Relaxed structures: Cd3Y4Fe2

In Cd3Y4Fe2, the spins of the Fe atoms were started parallel, alternating in sign from one plane of Fe to the next, or absent. Indices refer to the conventional cell of the ordered crystal (P2/m). The atoms, the lattice and the sizes of the moments relaxed in each state.

Cd3Y4Fe2 (P2/m), spins ferromagnetic, relaxed in PBEsol:
{"group": "P2/m", "cell": {"a": 7.296, "b": 3.6, "c": 7.982, "beta": 108.55}, "sites": [["Cd", "1b", 0, 0.5, 0], ["Cd", "2n", 0.2983, 0.5, 0.5105], ["Fe", "2n", 0.3595, 0.5, 0.9052], ["Y", "2m", 0.0893, 0, 0.7217], ["Y", "2m", 0.389, 0, 0.1949]]}

Cd3Y4Fe2 (P2/m), spins alternating (010) planes, relaxed in PBEsol:
{"group": "P2/m", "cell": {"a": 7.223, "b": 3.685, "c": 7.879, "beta": 109.17}, "sites": [["Cd", "1b", 0, 0.5, 0], ["Cd", "2n", 0.2951, 0.5, 0.5101], ["Fe", "2n", 0.3591, 0.5, 0.9026], ["Y", "2m", 0.0931, 0, 0.726], ["Y", "2m", 0.3908, 0, 0.1942]]}

Cd3Y4Fe2 (P2/m), no spin, relaxed in PBEsol:
{"group": "P2/m", "cell": {"a": 7.09, "b": 3.77, "c": 7.83, "beta": 109.49}, "sites": [["Cd", "1b", 0, 0.5, 0], ["Cd", "2n", 0.2923, 0.5, 0.5113], ["Fe", "2n", 0.3561, 0.5, 0.9043], ["Y", "2m", 0.0926, 0, 0.7276], ["Y", "2m", 0.3937, 0, 0.1926]]}
